FeGeAs (Pmn21)

This crystal was modelled from FeSbAs (Pmn21) by replacing Sb by Ge.

Method
The geometry is from PBE (VASP, 500 eV cutoff) under symmetry constraints. Values from the machine-learned potential PET-OMat-S follow a separate relaxation.

Computing times, on virtual CPUs of a shared server
Method | k-points | One run
PBE (VASP) | 11×6×6 | 3.7 min on 2 CPUs
PET-OMat-S | n/a | under 1 s on 1 CPU
One run is the wall time to compute the 6-atom cell from scratch, at fixed geometry with those k-points, plus any analysis of its bands, orbitals and charges, which differs between methods.

The density of states is a broadened average over interpolated bands, and can be 20% or more from the value at the Fermi level itself. Bulk FeGeAs was computed with parallel spins. At its relaxed geometry under PBE, one antiparallel start ends about 40 meV per magnetic atom higher, and no other order was tried.

Structure
The crystal is orthorhombic (Pmn21). Its primitive cell in POSCAR format:
FeGeAs
1.0
-2.7842 0 0
0 5.6258 0
0 0 -5.9713
Fe As Ge
2 2 2
Direct
0 0.7385 0.3005
0.5 0.2615 0.8005
0 0.5697 0.6721
0.5 0.4303 0.1721
0 0.9381 0.935
0.5 0.0619 0.435

Properties
Property | Method and value
Formation energy (eV/atom) | PBE gives −0.072, PET-OMat-S gives −0.067
Spin moment per atom (μB) | PBE gives 0.23
Volume per atom (Å³) | PBE gives 15.59, PET-OMat-S gives 15.65
Bulk modulus (GPa) | PET-OMat-S gives 110
Density of states at E_F (states/eV per atom) | PBE gives 0.61

It has no band gap in PBE, and the states at the Fermi level are mainly Fe d.

Stability
At 0 K, PET-OMat-S finds no imaginary vibration in a supercell of 12 atoms.